Relaxed structures: In2AuCoSb2

The outermost plane of In on both faces of a (11-20) film of In2AuCoSb2 was replaced by Ga, Ag or Sn. The film has 24 atoms in its cell. They relaxed, at the in-plane lattice that an earlier step gave it.

A (11-20) film of In2AuCoSb2, about 9 Å thick (on the ordered crystal's own axes), relaxed in PBEsol:
24
Lattice="8.073 0 0 -2.4505 7.3037 0 0 0 19.6716" pbc="T T F"
Sb 6.367 0.868 6.369
Sb -0.745 6.435 6.369
In 3.962 2.634 6.516
In 1.661 4.669 6.516
Co 4.036 0 6.661
Au -1.225 3.652 6.703
Au 0 0 8.664
In 2.864 0.945 8.749
Sb 0.446 2.808 8.746
Co 2.811 3.652 8.711
Sb 5.177 4.496 8.746
In 2.758 6.358 8.749
Sb 6.402 0.844 10.925
In 3.983 2.707 10.922
In 1.639 4.597 10.922
Sb -0.78 6.46 10.925
Co 4.036 0 10.961
Au -1.225 3.652 11.007
Au 0 0 12.969
Co 2.811 3.652 13.011
In 2.886 1.017 13.155
In 2.736 6.286 13.155
Sb 0.48 2.784 13.303
Sb 5.142 4.52 13.303

A (11-20) film of In2AuCoSb2, about 9 Å thick (on the ordered crystal's own axes), relaxed in r2SCAN:
24
Lattice="8.073 0 0 -2.4505 7.3037 0 0 0 19.6716" pbc="T T F"
Sb 6.338 0.877 6.27
Sb -0.715 6.427 6.27
In 3.949 2.648 6.478
In 1.674 4.655 6.478
Co 4.036 0 6.62
Au -1.225 3.652 6.65
Au 0 0 8.62
In 2.855 0.934 8.726
Sb 0.457 2.815 8.723
Co 2.811 3.652 8.72
Sb 5.165 4.489 8.723
In 2.768 6.369 8.726
Sb 6.39 0.837 10.949
In 3.993 2.717 10.946
In 1.629 4.586 10.946
Sb -0.768 6.467 10.949
Co 4.036 0 10.952
Au -1.225 3.652 11.052
Au 0 0 13.022
Co 2.811 3.652 13.052
In 2.899 1.003 13.193
In 2.724 6.3 13.193
Sb 0.51 2.775 13.401
Sb 5.112 4.529 13.401

A (11-20) film of In2AuCoSb2, about 9 Å thick (on the ordered crystal's own axes), with Ga for the outermost In, relaxed in PBEsol:
24
Lattice="8.073 0 0 -2.4505 7.3037 0 0 0 19.9334" pbc="T T F"
Sb 6.296 0.92 6.47
Sb -0.674 6.384 6.47
Au -1.225 3.652 6.795
Co 4.036 0 6.908
Ga 3.998 2.422 7.02
Ga 1.625 4.881 7.02
Co 2.811 3.652 8.647
Au 0 0 8.768
Sb 0.435 2.782 8.796
Sb 5.187 4.522 8.796
In 2.785 0.864 8.999
In 2.837 6.44 8.999
In 4.062 2.788 10.935
In 1.56 4.516 10.935
Sb 6.412 0.87 11.137
Sb -0.79 6.433 11.137
Au -1.225 3.652 11.166
Co 4.036 0 11.286
Ga 2.85 1.229 12.914
Ga 2.773 6.074 12.914
Co 2.811 3.652 13.025
Au 0 0 13.138
Sb 0.551 2.732 13.463
Sb 5.071 4.572 13.463

A (11-20) film of In2AuCoSb2, about 9 Å thick (on the ordered crystal's own axes), with Ga for the outermost In, relaxed in r2SCAN:
24
Lattice="8.073 0 0 -2.4505 7.3037 0 0 0 19.9334" pbc="T T F"
Sb 6.247 0.942 6.346
Sb -0.624 6.361 6.346
Au -1.225 3.652 6.741
Co 4.036 0 6.88
Ga 3.989 2.418 6.993
Ga 1.633 4.886 6.993
Co 2.811 3.652 8.618
Au 0 0 8.795
Sb 0.45 2.779 8.76
Sb 5.173 4.525 8.76
In 2.778 0.846 8.983
In 2.845 6.457 8.983
In 4.07 2.805 10.951
In 1.552 4.498 10.951
Au -1.225 3.652 11.138
Sb 6.398 0.873 11.174
Sb -0.776 6.431 11.174
Co 4.036 0 11.316
Ga 2.858 1.234 12.94
Ga 2.764 6.07 12.94
Co 2.811 3.652 13.053
Au 0 0 13.193
Sb 0.601 2.709 13.588
Sb 5.021 4.594 13.588

A (11-20) film of In2AuCoSb2, about 9 Å thick (on the ordered crystal's own axes), with Ag for the outermost In, spin-polarized, relaxed in PBEsol:
24
Lattice="8.073 0 0 -2.4505 7.3037 0 0 0 19.9334" pbc="T T F"
Sb 6.342 0.912 6.491
Sb -0.719 6.391 6.491
Co 4.036 0 6.712
Ag 4.16 2.7 6.949
Au -1.225 3.652 6.895
Ag 1.463 4.604 6.949
Au 0 0 8.737
In 2.913 1.014 8.752
In 2.71 6.29 8.752
Sb 0.466 2.778 8.929
Sb 5.157 4.526 8.929
Co 2.811 3.652 9.033
Co 4.036 0 10.9
Sb 6.382 0.874 11.004
Sb -0.759 6.43 11.004
In 3.935 2.638 11.182
Au -1.225 3.652 11.196
In 1.687 4.666 11.182
Au 0 0 13.039
Ag 2.688 0.952 12.985
Ag 2.935 6.351 12.985
Co 2.811 3.652 13.221
Sb 0.506 2.74 13.443
Sb 5.117 4.564 13.443

A (11-20) film of In2AuCoSb2, about 9 Å thick (on the ordered crystal's own axes), with Ag for the outermost In, spin-polarized, relaxed in r2SCAN (doubtful):
24
Lattice="8.073 0 0 -2.4505 7.3037 0 0 0 19.9334" pbc="T T F"
Sb 6.382 0.955 6.38
Sb -0.759 6.349 6.38
Co 4.036 0 6.503
Ag 4.132 2.722 6.91
Au -1.225 3.652 6.865
Ag 1.491 4.582 6.91
Au 0 0 8.68
In 2.884 0.99 8.705
In 2.739 6.314 8.705
Sb 0.479 2.785 8.94
Sb 5.143 4.518 8.94
Co 2.811 3.652 9.068
Co 4.036 0 10.866
Sb 6.369 0.867 10.994
Sb -0.746 6.437 10.994
In 3.964 2.662 11.228
In 1.659 4.642 11.228
Au -1.225 3.652 11.253
Ag 2.716 0.93 13.023
Ag 2.907 6.374 13.023
Au 0 0 13.068
Co 2.811 3.652 13.431
Sb 0.466 2.697 13.553
Sb 5.157 4.607 13.553

A (11-20) film of In2AuCoSb2, about 9 Å thick (on the ordered crystal's own axes), with Sn for the outermost In, relaxed in PBEsol:
24
Lattice="8.073 0 0 -2.4505 7.3037 0 0 0 19.9334" pbc="T T F"
Sb 6.42 0.804 6.555
Sn 4.049 2.667 6.561
Sn 1.574 4.637 6.561
Sb -0.798 6.5 6.555
Co 4.036 0 6.813
Au -1.225 3.652 6.845
Au 0 0 8.813
Co 2.811 3.652 8.83
In 2.908 0.989 8.863
Sb 0.457 2.837 8.904
Sb 5.165 4.467 8.904
In 2.715 6.315 8.863
Sb 6.391 0.815 11.029
Sb -0.768 6.489 11.029
Co 4.036 0 11.103
In 3.94 2.663 11.071
Au -1.225 3.652 11.12
In 1.683 4.641 11.071
Au 0 0 13.088
Co 2.811 3.652 13.12
Sn 2.799 0.985 13.373
Sb 0.427 2.848 13.378
Sb 5.195 4.456 13.378
Sn 2.823 6.319 13.373

A (11-20) film of In2AuCoSb2, about 9 Å thick (on the ordered crystal's own axes), with Sn for the outermost In, relaxed in r2SCAN:
24
Lattice="8.073 0 0 -2.4505 7.3037 0 0 0 19.9334" pbc="T T F"
Sb 6.402 0.797 6.473
Sn 4.048 2.68 6.523
Sn 1.575 4.623 6.523
Sb -0.78 6.507 6.473
Co 4.036 0 6.781
Au -1.225 3.652 6.806
Au 0 0 8.762
In 2.904 0.986 8.84
Co 2.811 3.652 8.837
In 2.718 6.317 8.84
Sb 0.466 2.846 8.89
Sb 5.157 4.458 8.89
Sb 6.382 0.806 11.043
Sb -0.76 6.498 11.043
Co 4.036 0 11.096
In 3.943 2.665 11.093
In 1.679 4.638 11.093
Au -1.225 3.652 11.172
Au 0 0 13.128
Co 2.811 3.652 13.152
Sn 2.8 0.972 13.41
Sn 2.822 6.332 13.41
Sb 0.445 2.855 13.46
Sb 5.177 4.449 13.46
